Relaxed structures: NiPd

The amount of Ag in NiPd was varied, by putting it in place of one Pd atom (site 2 of 3) in cells of 24 and 12 atoms. In each cell the atoms and the lattice relaxed.

Ag substituting for Pd (site 2 of 3) in NiPd (P4mm), 8.33% Ag, spin-polarized, relaxed in PBEsol (VASP):
{"group": "I4mm", "cell": {"a": 5.335, "c": 21.336}, "sites": [["Ag", "2a", 0, 0, 0.8252], ["Ni", "2a", 0, 0, 0.1461], ["Ni", "2a", 0, 0, 0.6454], ["Ni", "4b", 0, 0.5, 0.1457], ["Ni", "8c", 0.2438, 0.2438, 0.4091], ["Ni", "8c", 0.2472, 0.2472, 0.0759], ["Pd", "2a", 0, 0, 0.3245], ["Pd", "2a", 0, 0, 0.4946], ["Pd", "2a", 0, 0, 0.9899], ["Pd", "4b", 0, 0.5, 0.3258], ["Pd", "4b", 0, 0.5, 0.4919], ["Pd", "8c", 0.2495, 0.2495, 0.2288]]}

Ag substituting for Pd (site 2 of 3) in NiPd (P4mm), 16.7% Ag, spin-polarized, relaxed in PBEsol (VASP):
12
Lattice="-2.6754 2.6754 0 2.6754 2.6754 0 0 -2.6754 -10.6637" pbc="T T T"
Ni -1.338 1.338 -9.044
Ni 1.338 1.338 -9.044
Ni 0 0 -7.562
Ni 0 2.675 -7.569
Pd -1.338 1.338 -5.804
Pd 1.338 1.338 -5.804
Ag 0 0 -3.755
Pd 0 2.675 -3.706
Ni -1.338 1.338 -1.917
Ni 1.338 1.338 -1.917
Pd 0 0 -0.152
Pd 0 2.675 -0.165
